Relaxed structures: Ga2Al2As3P

In Ga2Al2As3P, one Ga atom in 8 (next to 2 As and 2 P) was replaced by Si, Fe or Zn. All runs used one cell of 32 atoms, in which the atoms and the lattice relaxed.

Si substituting for Ga (next to 2 As and 2 P) in Ga2Al2As3P (Pm), 1 in 8, relaxed in PBEsol (VASP):
32
Lattice="0 6.8742 -6.4901 0 -6.8771 -6.4932 -7.9193 -0.0015 -6.4916" pbc="T T T"
Al -5.959 1.148 -16.146
As -3.977 -2.273 -13.799
P -5.997 1.181 -13.75
Al -5.975 -1.095 -13.013
Al -1.994 -1.091 -13.012
Ga -3.946 2.265 -12.997
As -5.946 -1.148 -10.562
As -1.989 -1.117 -10.561
As 0 2.266 -10.56
As -5.93 5.759 -10.559
As -3.971 -4.61 -10.53
As -3.948 2.265 -10.529
Ga -3.957 -2.3 -9.755
Ga 0 -2.283 -9.799
Ga -3.962 4.576 -9.753
Al -5.926 1.121 -9.688
Al -1.96 1.15 -9.654
P -1.98 -5.734 -7.316
As -3.942 -2.271 -7.308
As 0 -2.322 -7.345
P -5.94 1.142 -7.315
P -1.923 1.182 -7.258
As 0 4.534 -7.281
Ga 0 -4.648 -6.534
Al -5.925 -1.089 -6.52
Al -1.944 -1.093 -6.522
Si 0 2.233 -6.521
Ga -3.974 2.266 -6.506
As -1.974 -1.147 -4.071
As 0 2.262 -4.111
Ga 0 -2.317 -3.264
Al -1.994 1.123 -3.197

Fe substituting for Ga (next to 2 As and 2 P) in Ga2Al2As3P (Pm), 1 in 8, spin-polarized, relaxed in PBEsol (VASP):
32
Lattice="0 6.8423 -6.5074 0 -6.8437 -6.5088 -7.9161 -0.0007 -6.5081" pbc="T T T"
Al -5.936 1.141 -16.175
As -3.957 -2.288 -13.839
P -5.951 1.179 -13.797
Al -5.938 -1.076 -13.051
Al -1.962 -1.097 -13.056
Ga -3.948 2.229 -13.037
As -3.959 -4.585 -10.575
As -5.938 -1.122 -10.588
As -1.974 -1.123 -10.593
As -3.957 2.258 -10.575
As 0 2.261 -10.566
As -5.942 5.72 -10.593
Ga -3.955 -2.285 -9.78
Ga 0 -2.303 -9.783
Ga -3.961 4.558 -9.779
Al -1.98 1.141 -9.667
Al -5.957 1.155 -9.702
P -1.965 -5.689 -7.321
As -3.959 -2.287 -7.331
As 0 -2.287 -7.334
P -5.951 1.154 -7.32
P -1.965 1.18 -7.289
As 0 4.477 -7.303
Fe 0 2.189 -6.571
Ga 0 -4.603 -6.513
Al -5.954 -1.096 -6.548
Al -1.979 -1.076 -6.542
Ga -3.968 2.229 -6.529
As 0 2.265 -4.178
As -1.978 -1.121 -4.079
Ga 0 -2.281 -3.251
Al -1.959 1.156 -3.193

Zn substituting for Ga (next to 2 As and 2 P) in Ga2Al2As3P (Pm), 1 in 8, relaxed in PBEsol (VASP):
32
Lattice="0 6.852 -6.5383 0 -6.8545 -6.5409 -7.8806 -0.0012 -6.5396" pbc="T T T"
Al -5.898 1.129 -16.256
As -3.929 -2.305 -13.913
P -5.91 1.154 -13.899
Al -5.893 -1.066 -13.12
Al -1.943 -1.087 -13.124
Ga -3.96 2.223 -13.108
As -5.908 -1.112 -10.654
As -1.96 -1.131 -10.657
As -5.921 5.722 -10.656
As -3.931 -4.593 -10.645
As -3.95 2.26 -10.644
As 0 2.268 -10.623
Ga -3.94 -2.3 -9.821
Ga 0 -2.336 -9.804
Ga -3.94 4.553 -9.82
Al -1.983 1.131 -9.717
Al -5.937 1.156 -9.716
As -3.951 -2.304 -7.373
As 0 -2.282 -7.359
P -1.971 1.155 -7.359
As 0 4.528 -7.368
P -1.969 -5.689 -7.34
P -5.911 1.165 -7.339
Al -5.938 -1.086 -6.584
Al -1.988 -1.065 -6.58
Ga -3.92 2.224 -6.569
Zn 0 2.21 -6.576
Ga 0 -4.603 -6.544
As -1.973 -1.111 -4.115
As 0 2.261 -4.132
Ga 0 -2.282 -3.257
Al -1.943 1.158 -3.176
